Relaxed structures: Hf2CSi

One point defect at a time was put into Hf2CSi: Hf vacancy; Hf interstitial. The perfect cell has 32 atoms. Its lattice was held, and the atoms relaxed.

Hf2CSi (P63/mmc), relaxed in PBEsol:
{"group": "P6_3/mmc", "cell": {"a": 3.239, "c": 13.339}, "sites": [["C", "2a", 0, 0, 0], ["Hf", "4f", "1/3", "2/3", 0.5949], ["Si", "2c", "1/3", "2/3", 0.25]]}

A neutral Hf vacancy in Hf2CSi (P63/mmc), 32-atom cell, relaxed in PBEsol:
{"group": "P3m1", "cell": {"a": 6.477, "c": 13.339}, "sites": [["C", "1c", "2/3", "1/3", 0.0011], ["C", "1c", "2/3", "1/3", 0.496], ["C", "3d", 0.1683, 0.3367, 0.9994], ["C", "3d", 0.1738, 0.3476, 0.5039], ["Hf", "1a", 0, 0, 0.0903], ["Hf", "1b", "1/3", "2/3", 0.5992], ["Hf", "1b", "1/3", "2/3", 0.9028], ["Hf", "3d", 0.0035, 0.5017, 0.4061], ["Hf", "3d", 0.3273, 0.1637, 0.5888], ["Hf", "3d", 0.3342, 0.1671, 0.9058], ["Hf", "3d", 0.5004, 0.0009, 0.0961], ["Si", "1a", 0, 0, 0.7481], ["Si", "1b", "1/3", "2/3", 0.2516], ["Si", "3d", 0.299, 0.1495, 0.2534], ["Si", "3d", 0.5079, 0.0158, 0.7486]]}

A neutral Hf interstitial in Hf2CSi (P63/mmc), 32-atom cell, relaxed in PBEsol (doubtful: the result may have an error that comes from the set-up or the analysis):
33
Lattice="5.6093 -3.2385 0 0 6.4771 0 0 0 13.339" pbc="T T T"
Hf 1.919 0.126 0.983
Hf 4.718 -1.558 1.15
Hf 4.653 1.699 1.053
Hf 1.86 3.393 1.144
Si 3.16 -0.831 3.234
Si 5.465 0.155 3.234
Si 1.577 1.704 3.234
Si 3.713 3.221 3.234
Hf 0.595 5.819 3.234
Hf 4.718 -1.558 5.318
Hf 1.86 3.393 5.324
Hf 4.653 1.699 5.415
Hf 1.919 0.126 5.484
C 2.849 -1.537 6.645
C 0.018 3.325 6.641
C 0.009 0.088 6.665
C 2.803 1.766 6.675
Hf 3.763 0.099 7.88
Hf 0.938 1.732 7.889
Hf 3.754 3.349 7.893
Hf 0.955 4.949 7.88
Si 4.675 -1.479 9.903
Si 1.896 0.081 9.903
Si 4.716 1.695 9.903
Si 1.867 3.35 9.903
Hf 3.763 0.099 11.927
Hf 0.938 1.732 11.917
Hf 3.754 3.349 11.914
Hf 0.955 4.949 11.926
C 0.009 0.088 13.142
C 2.803 1.766 13.132
C 2.849 -1.537 13.162
C 0.018 3.325 13.166
